Relaxed structures: GeSiO4

A uniaxial stress strained GeSiO4 along [001]. Positive strain is tensile. Indices refer to the conventional cell of the ordered crystal (P21/c). On the tetragonal axes of the simpler crystal in which Si and Ge aren't told apart, [001] is of the type <101>. The atoms and the rest of the lattice relaxed, so that the only stress is the imposed one.

GeSiO4 (P21/c), -1.5% uniaxial strain along [001], relaxed in PBEsol (VASP):
{"group": "P2_1/c", "cell": {"a": 5.096, "b": 4.352, "c": 5.041, "beta": 113.29}, "sites": [["Ge", "2d", 0.5, 0, 0.5], ["O", "4e", 0.1392, 0.6978, 0.8375], ["O", "4e", 0.3391, 0.177, 0.136], ["Si", "2a", 0, 0, 0]]}

GeSiO4 (P21/c), -0.75% uniaxial strain along [001], relaxed in PBEsol (VASP):
{"group": "P2_1/c", "cell": {"a": 5.108, "b": 4.335, "c": 5.079, "beta": 113.62}, "sites": [["Ge", "2d", 0.5, 0, 0.5], ["O", "4e", 0.1404, 0.7001, 0.8361], ["O", "4e", 0.338, 0.1794, 0.1377], ["Si", "2a", 0, 0, 0]]}

GeSiO4 (P21/c), +0.75% uniaxial strain along [001], relaxed in PBEsol (VASP):
{"group": "P2_1/c", "cell": {"a": 5.129, "b": 4.303, "c": 5.156, "beta": 114.28}, "sites": [["Ge", "2d", 0.5, 0, 0.5], ["O", "4e", 0.1424, 0.7041, 0.8336], ["O", "4e", 0.336, 0.1836, 0.1407], ["Si", "2a", 0, 0, 0]]}

GeSiO4 (P21/c), +1.5% uniaxial strain along [001], relaxed in PBEsol (VASP):
{"group": "P2_1/c", "cell": {"a": 5.14, "b": 4.288, "c": 5.195, "beta": 114.61}, "sites": [["Ge", "2d", 0.5, 0, 0.5], ["O", "4e", 0.1434, 0.7059, 0.8325], ["O", "4e", 0.3351, 0.1855, 0.142], ["Si", "2a", 0, 0, 0]]}

GeSiO4 (P21/c), +1.5% uniaxial strain along [001], other dimensions held, relaxed in PBEsol (VASP):
{"group": "P2_1/c", "cell": {"a": 5.132, "b": 4.318, "c": 5.195, "beta": 114.26}, "sites": [["Ge", "2d", 0.5, 0, 0.5], ["O", "4e", 0.1425, 0.7038, 0.8332], ["O", "4e", 0.336, 0.1832, 0.1411], ["Si", "2a", 0, 0, 0]]}
